Magnetic moments of LuCr4Cd8 (I4/mmm)

The starting structure is that of LuMn4Al8 (I4/mmm), with Mn replaced by Cr, and Al replaced by Cd.

Method
VASP relaxed the atoms and the lattice in PBE, with PBE PAW potentials (Cr_pv, Cd, Lu_3), a 520 eV cutoff, Gaussian smearing of 0.1 eV and 5×3×3 k-points along the computed cell's own vectors. The spins are collinear and spin–orbit coupling is left out, so no moment has an orbital part. An atom's moment is the part within a sphere round it, so the atoms' moments needn't add up to the cell's. In a test, such moments on V to Ni lay typically 0.2 to 0.4 μB from measured ordered moments. In a test, a search of spin orders like the one below ended with antiparallel spins for three in four known antiferromagnets, and with parallel ones for seven in eight ferromagnets.

Computing times, on virtual CPUs of a shared Intel Xeon server
Method | k-points | Work | Runs | Total CPU time
PBE (VASP) | 5×3×3 | 1 cell of 26 atoms, relaxed | 12 | 14 h
A total includes any relaxation, mostly from another method's geometry, and further runs for band edges, spin states, other properties or references, whose cells and meshes can differ.

The PBE formation energy is against the pure elements, each relaxed by the same method, and has no fitted corrections. In a test on known compounds, such values lay typically 0.05 eV per atom from measured enthalpies, and over 0.18 in one case of ten.

Structure
The crystal is tetragonal (I4/mmm). Its 26-atom cell in extended XYZ format, in Å:
26
Lattice="0 0 5.3079 0 10.0207 0 -10.0207 0 0" pbc="T T T"
Cr -7.515 2.505 3.981
Cr -7.515 2.505 1.327
Cr -7.515 7.515 1.327
Cr -2.505 2.505 1.327
Cr -2.505 7.515 1.327
Cr -2.505 7.515 3.981
Cr -2.505 2.505 3.981
Cr -7.515 7.515 3.981
Cd 0 3.437 0
Cd 0 6.584 0
Cd -3.437 0 0
Cd -6.584 0 0
Cd -5.01 2.91 0
Cd 0 2.1 2.654
Cd -7.92 0 2.654
Cd -7.111 5.01 0
Cd -5.01 8.447 2.654
Cd -5.01 1.574 2.654
Cd -8.447 5.01 2.654
Cd -1.574 5.01 2.654
Cd 0 7.92 2.654
Cd -5.01 7.111 0
Cd -2.91 5.01 0
Cd -2.1 0 2.654
Lu 0 0 0
Lu -5.01 5.01 2.654

Spin moments in μB, in the same order of atoms:
PBE: 3.48 −3.48 3.48 3.48 −3.48 3.48 −3.48 −3.48 0.00 0.00 0.00 0.00 0.00 0.00 0.00 0.00 0.00 0.00 0.00 0.00 0.00 0.00 0.00 0.00 0.00 0.00

Results
Property | Method and value
Net spin moment of the 26-atom cell | PBE gives 0.00 μB
Formation energy | PBE gives 0.235 eV/atom
Volume | PBE gives 20.50 Å³ per atom

In PBE the state given has antiparallel spins that cancel, and no gap or one of under 0.1 eV. Its spins started with sizes of 3 μB on Cr. The cell was doubled to hold this order. The crystal was first relaxed from a start with parallel spins, and two other patterns of signs were then tried at that geometry. The lower lay 12 meV per atom of Cr below the first state, so it was relaxed in its turn and is the one given. The first had parallel spins, with a net moment of 29.84 μB for this cell. An order that wasn't tried may lie lower. The relaxation kept the symmetry of the atoms and their starting spins. Any distortions of under 0.02 Å were then averaged out.

As the formation energy is positive, the crystal is unstable against its elements in this method.